Monoclinic CsRbTlInO4 from first principles

This crystal was built from Rb2TlInO4 (P2/m) by replacing 50% of the Rb by Cs in an ordered pattern.

Method
Our DFT code relaxed the cell in r2SCAN, with our DFT code's soft PAW datasets, plane waves to 500 eV, Gaussian smearing of 0.02 eV. That geometry also served for the hybrid HSE06 (our DFT code). A copy was also relaxed with PBEsol (our DFT code).

Computing times, on virtual CPUs of a shared AMD EPYC server
Method | k-points | One run
r2SCAN (our DFT code) | 4×7×4 | 38 s on 1 CPU
PBEsol (our DFT code) | 4×7×4 | 23 s on 1 CPU
r2SCAN+D4 (our DFT code) | 4×7×4 | 18 s on 1 CPU
TASK (VASP) | 4×7×4 | not given
r2SCAN50 (VASP) | 3×4×2 | not given
HSE06 (our DFT code) | 3×4×2 | 36 s on 1 CPU
One run is the wall time to compute the 8-atom cell from scratch, at fixed geometry with those k-points, plus any analysis of its bands, orbitals and charges, which differs between methods.

Spin-orbit coupling is left out of the properties listed below, though the crystal holds Tl.

Structure
The crystal is monoclinic (P2/m). Its primitive cell in JSON:
{"lattice_angstrom": [[-1.7632, 5.7009, 0.0], [0.0, 0.0, 3.4505], [6.8532, 0.0549, 0.0]], "species": ["O", "O", "O", "O", "Cs", "Rb", "In", "Tl"], "fractional": [[0.2393, 0.0, 0.6758], [0.7607, 0.0, 0.3242], [0.2884, 0.5, 0.3299], [0.7116, 0.5, 0.6701], [0.0, 0.0, 0.0], [0.5, 0.5, 0.0], [0.5, 0.0, 0.5], [0.0, 0.5, 0.5]]}

Stability
At 0 K, r2SCAN finds no imaginary vibration at the zone centre.

Properties
Property | r2SCAN | HSE06 | PBEsol
Band gap (eV) | 1.66 | 2.43 | 1.28
Formation energy (eV/atom) | −1.382 | n/a | −1.277
Volume per atom (Å³) | 16.89 | n/a | 16.64
Mean static permittivity | 13.4 | n/a | 14.4
Bulk modulus (GPa) | n/a | n/a | 86
Harmonic-mean electron mass (m_e) | 0.313 | n/a | 0.279

In r2SCAN the gap is indirect; the valence edge is mainly O p. r2SCAN50 typically makes a semiconductor's gap 2.2 eV too wide. The hybrid r2SCAN50 in the program VASP disagrees on the band gap, giving 5.34 eV.